Computed properties of Hg8SeS3Te4 (C2)

Hg8SeS3Te4 was derived from Hg2SeTe (I-42d) by replacing 75% of the Se by S in an ordered pattern.

VASP relaxed the cell in r2SCAN, with PBE PAW potentials (S, Se, Te, Hg), a 450 eV cutoff, Gaussian smearing of 0.02 eV. A copy was also relaxed with PBEsol (VASP) and the machine-learned potential MACE-MPA-0.

Computing times, on virtual CPUs of a shared Intel Xeon server
Method | k-points | One run
r2SCAN (VASP) | 4×4×3 | 4.2 min on 6 CPUs
PBEsol (VASP) | 4×4×3 | 3.9 min on 2 CPUs
ωB97X (VASP) | 2×2×2 | 5.2 min on 12 CPUs
HSE06 (VASP) | 2×2×2 | 3.2 min on 12 CPUs
MACE-MPA-0 | n/a | under 1 s on 1 CPU
One run is the wall time to compute the 16-atom cell from scratch, at fixed geometry with those k-points, plus any analysis of its bands, orbitals and charges, which differs between methods.

The formation energy's elemental references include the S8 molecule.

{"space_group": "C2 (No. 5)", "abc_angstrom": [8.904, 12.529, 8.904], "angles": [90, 90.01, 90], "sites": [["S", "4c", 0.2487, 0.25, 0.7454], ["Se", "2a", 0, 0.4996, 0], ["S", "2b", 0, 0.0004, 0.5], ["Te", "4c", 0.2504, 0.25, 0.2505], ["Te", "2a", 0, 0.0005, 0], ["Te", "2b", 0, 0.4992, 0.5], ["Hg", "4c", 0.018, 0.6279, 0.2408], ["Hg", "4c", 0.015, 0.1251, 0.7338], ["Hg", "4c", 0.2668, 0.3767, 0.5138], ["Hg", "4c", 0.2593, 0.8705, 0.0193]]}

Property | Method and value
Formation energy (eV/atom) | r2SCAN gives −0.186, PBEsol gives −0.150, MACE-MPA-0 gives −0.161
Volume per atom (Å³) | r2SCAN gives 31.04, PBEsol gives 30.23, MACE-MPA-0 gives 32.46
Bulk modulus (GPa) | MACE-MPA-0 gives 37

It has no band gap in r2SCAN.

At 0 K, MACE-MPA-0 finds no imaginary vibration in a supercell of 64 atoms.